Relaxed structures: Ag3AsSe3

Biaxial strain was applied to Ag3AsSe3 in the (0001) plane. Positive strain is tensile. The atoms and the rest of the lattice relaxed, so that the only stress is the imposed one.

Ag3AsSe3 (R3c), unstable to distortion according to a learned potential, relaxed in PBEsol (GPAW):
{"group": "R3c", "cell": {"a": 11.337, "c": 8.376}, "sites": [["Ag", "18b", 0.0685, 0.3706, 0.9614], ["As", "6a", 0, 0, 0.4694], ["Se", "18b", 0.0892, 0.2129, 0.6208]]}

Ag3AsSe3 (R3c), +0.75% biaxial strain in the (0001) plane, relaxed in PBEsol (GPAW):
{"group": "R3c", "cell": {"a": 11.422, "c": 8.278}, "sites": [["Ag", "18b", 0.0657, 0.3694, 0.9623], ["As", "6a", 0, 0, 0.4679], ["Se", "18b", 0.0894, 0.212, 0.6204]]}

Ag3AsSe3 (R3c), +1.5% biaxial strain in the (0001) plane, relaxed in PBEsol (GPAW):
{"group": "R3c", "cell": {"a": 11.507, "c": 8.199}, "sites": [["Ag", "18b", 0.0636, 0.3687, 0.9632], ["As", "6a", 0, 0, 0.4668], ["Se", "18b", 0.0897, 0.2115, 0.6199]]}

Ag3AsSe3 (R3c), +2.25% biaxial strain in the (0001) plane, relaxed in PBEsol (GPAW):
{"group": "R3c", "cell": {"a": 11.592, "c": 8.096}, "sites": [["Ag", "18b", 0.0548, 0.3804, 0.9861], ["As", "6a", 0, 0, 0.4496], ["Se", "18b", 0.0904, 0.2109, 0.6028]]}

Ag3AsSe3 (R3c), +2.25% biaxial strain in the (0001) plane, other dimensions held, relaxed in PBEsol (GPAW):
{"group": "R3c", "cell": {"a": 11.592, "c": 8.376}, "sites": [["Ag", "18b", 0.0561, 0.3538, 0.9493], ["As", "6a", 0, 0, 0.4827], ["Se", "18b", 0.096, 0.2123, 0.6285]]}
